Triclinic Ba4SnGe3O12 from first principles

Ba4SnGe3O12 was modelled from BaGeO3 (P212121) by replacing 25% of the Ge by Sn in an ordered pattern.

Method
We optimised the atoms and lattice with plane-wave r2SCAN. For comparison we relaxed it with the hybrid HSE06.

Computing times, on virtual CPUs of a shared AMD EPYC server
Method | k-points | One run
r2SCAN | 5×4×2 | 2.8 min on 1 CPU
r2SCAN+D3(BJ)-ATM | 5×4×2 | 80 s on 1 CPU
DD-RSH-CAM | 3×2×1 | 1.7 min on 1 CPU
HSE06 | 4×3×2 | 2.3 min on 2 CPUs
One run is the wall time to compute the 20-atom cell from scratch, at fixed geometry with those k-points, plus any analysis of its bands, orbitals and charges, which differs between methods. One run of DD-RSH-CAM leaves out the run for its permittivity. Semilocal runs correct the energies, forces and stresses of HSE06 for a coarse k-mesh, and a single run's time leaves them out.

The HSE06 k-mesh is coarse, which can put its gap about 0.05 eV off.

Structure
The crystal is triclinic (P1). Its primitive cell in POSCAR format:
Ba4SnGe3O12
1.0
4.5338 -0.007 -0.0118
-0.0087 5.8584 -0.0369
-0.0339 -0.0835 13.11
O Sn Ge Ba
12 1 3 4
Direct
0.2152 0.2739 0.9514
0.2757 0.7077 0.4349
0.7163 0.2079 0.0505
0.7539 0.7787 0.5476
0.2338 0.1426 0.5798
0.2646 0.8987 0.0918
0.7388 0.4034 0.4001
0.7656 0.5911 0.9161
0.2418 0.6142 0.6909
0.2602 0.3834 0.1736
0.7454 0.8867 0.3227
0.7539 0.1147 0.8253
0.2037 0.8154 0.5772
0.3264 0.1876 0.0776
0.6715 0.6902 0.416
0.8245 0.3008 0.9257
0.2258 0.1849 0.3565
0.2765 0.8115 0.8715
0.7283 0.3329 0.6472
0.7779 0.6737 0.1435

Properties
Property | Method and value
Band gap (eV) | r2SCAN gives 3.53, HSE06 gives 4.70
Formation energy (eV/atom) | r2SCAN gives −2.423, HSE06 gives −2.286
Volume per atom (Å³) | r2SCAN gives 17.41, HSE06 gives 17.53
Mean static permittivity | r2SCAN gives 12.6

In r2SCAN the gap is indirect; the valence edge is mainly O p. The hybrid DD-RSH-CAM in a DFT program disagrees on the band gap, giving 6.70 eV. The force field rigid-ion Morse has no result, as it relaxes the crystal to another structure.

Stability
At 0 K, r2SCAN finds no imaginary vibration at the zone centre. Its r2SCAN energy of mixing from BaGeO3 and BaSnO3 in the P212121 structure is +16 meV/atom.